Triclinic Zn2Hf2SO5 from first principles

Zn2Hf2SO5 was built from ZnTiO3 (R3c) by replacing Ti by Hf, then replacing 16.7% of the O by S in an ordered pattern.

r2SCAN: meta-GGA DFT (our DFT code), gave the structure
HSE06: hybrid DFT (our DFT code), relaxed for itself

Computing times, on virtual CPUs of a shared AMD EPYC server
Method | k-points | One run
r2SCAN (our DFT code) | 6×6×6 | 2.6 min on 1 CPU
RS-DDH (our DFT code) | 4×4×4 | 97 s on 2 CPUs
HSE06 (our DFT code) | 3×3×3 | 70 s on 1 CPU
HSE06 (VASP) | 4×4×4 | not given
HSE06+BSE (VASP) | 6×6×6 | not given
One run is the wall time to compute the 10-atom cell from scratch, at fixed geometry with those k-points, plus any analysis of its bands, orbitals and charges, which differs between methods. One run of RS-DDH (our DFT code) leaves out the run for its permittivity. Semilocal runs correct the energies, forces and stresses of HSE06 (our DFT code) for a coarse k-mesh, and a single run's time leaves them out. The time of a method with +BSE in its name includes its semilocal bands and screening, but not the run whose gap it borrows.

The formation energy's elemental references include the S8 molecule. A static permittivity above about 25 can be sensitive to the pseudopotential for Hf. Programs then differ by 10 to 40%, and two that agree can share an error. The HSE06 k-mesh is coarse, which can put its gap about 0.05 eV off.

data_Zn2Hf2SO5
_symmetry_space_group_name_H-M 'P1'
_symmetry_Int_Tables_number 1
_cell_length_a 5.329
_cell_length_b 5.524
_cell_length_c 5.666
_cell_angle_alpha 115.16
_cell_angle_beta 90.88
_cell_angle_gamma 117.64
loop_
_atom_site_label
_atom_site_fract_x
_atom_site_fract_y
_atom_site_fract_z
S1 0.3671 0.0798 0.1375
O1 0.6552 0.7355 0.1569
O2 0.0344 0.4473 0.1084
O3 0.9189 0.4231 0.5984
O4 0.1965 0.0714 0.6311
O5 0.5974 0.7585 0.665
Hf1 0.8424 0.6264 0.3874
Hf2 0.2769 0.5185 0.8347
Zn1 0.9263 0.0289 0.0395
Zn2 0.5408 0.0222 0.5087

At 0 K, r2SCAN finds no imaginary vibration at the zone centre. Its r2SCAN energy of mixing from ZnHfO3 and ZnHfS3 in the R3c structure is +40 meV/atom.

Band gap (eV): r2SCAN gives 2.91, HSE06 gives 3.66
Formation energy (eV/atom): r2SCAN gives −2.569, HSE06 gives −2.445
Volume per atom (Å³): r2SCAN gives 12.90, HSE06 gives 12.95
Mean static permittivity: r2SCAN gives 24.9

In r2SCAN the gap is direct; the valence edge is mainly S p and O p; the conduction edge is mainly Zn s and O s. Excitons were added by the Bethe-Salpeter equation (HSE06+BSE, in VASP), on r2SCAN bands moved rigidly to the gap of HSE06. The equation's k-mesh and limited bands can put its refractive index 5% off, or 10% near the absorption edge. HSE06's gap is often 1 to 3 eV too narrow in a wide-gap crystal, and about 1 eV in a thin film, which puts the excitons too low by as much, and an index up to 15% too high. In HSE06+BSE, the mean refractive index at 589 nm is 2.32.